Crystal record: TaCr2C (Cmmm)

This crystal was derived from HfTi2C (Cmmm) by replacing Hf by Ta, then replacing Ti by Cr.

The geometry is from PBEsol (VASP, 520 eV cutoff) under symmetry constraints. Values from the machine-learned potential PET-OMat-S and r2SCAN (VASP) follow a separate relaxation.

Computing times, on virtual CPUs of a shared AMD EPYC server
Method | k-points | One run
PBEsol (VASP) | 9×9×12 | not given
r2SCAN (VASP) | 9×9×12 | not given
RPA@r2SCAN (VASP) | n/a | not given
PET-OMat-S | n/a | under 1 s on 1 CPU
PBEsol+DMFT (w2dynamics) | 16×12×12 | 8.9 min on 8 CPUs
One run is the wall time to compute the 4-atom cell from scratch, at fixed geometry with those k-points, plus any analysis of its bands, orbitals and charges, which differs between methods. The RPA's time for a cell covers about twenty starts of its program, on the primitive cell and several k-meshes, which count as one run. DMFT's k-points and times are for primitive cells, which can have fewer atoms, and one run covers its bands and all the iterations of its loop.

PBEsol: This metal's shear constants change too much with the k-mesh or smearing to give. The properties listed below are for a state with no moment on Cr. The formation energy's elemental references include diamond-cubic C. The Fermi velocity is from interpolated bands, which at times puts it 10 to 20% too low. The density of states is a broadened average over interpolated bands, and can be 20% or more from the value at the Fermi level itself.

data_TaCr2C
_symmetry_space_group_name_H-M 'Cmmm'
_symmetry_Int_Tables_number 65
_cell_length_a 4.341
_cell_length_b 7.538
_cell_length_c 2.836
_cell_angle_alpha 90
_cell_angle_beta 90
_cell_angle_gamma 90
loop_
_atom_site_label
_atom_site_fract_x
_atom_site_fract_y
_atom_site_fract_z
C1 0 0.5 0
Cr1 0 0.3246 0.5
Ta1 0 0 0

Property | PBEsol | PET-OMat-S | r2SCAN
Formation energy (eV/atom) | −0.165 | −0.143 | −0.013
Volume per atom (Å³) | 11.60 | 11.97 | 11.79
Bulk modulus (GPa) | 269 | n/a | n/a
Density of states at E_F (states/eV per atom) | 0.92 | n/a | 0.79
Highest phonon at Γ (cm⁻¹) | 735 | 704 | 719
Mean Fermi velocity (10⁵ m/s) | 2.3 | n/a | 2.5

It has no band gap in PBEsol, and the states at the Fermi level are mainly Cr d. Dynamical mean-field theory (PBEsol+DMFT in w2dynamics; U = 4.5 eV and J = 0.7 eV on Cr d) describes the paramagnet at 600 K. Such results depend on U and J. The paramagnet is a Fermi liquid. It has a mass enhancement of 1.2 and no large unscreened d moment.

At 0 K, PET-OMat-S finds it unstable against strain. The RPA's numerical error is about 5 meV per atom in a crystal with a clear gap and 15 in one without, or at times three times that, so it doesn't resolve smaller differences. Its formation energies count from magnetic elements whose own energies can be 0.1 to 0.2 eV per atom off. In RPA@r2SCAN (VASP), at the PBEsol geometry and so with some strain energy, this crystal's formation energy from the elements is −0.160 eV/atom.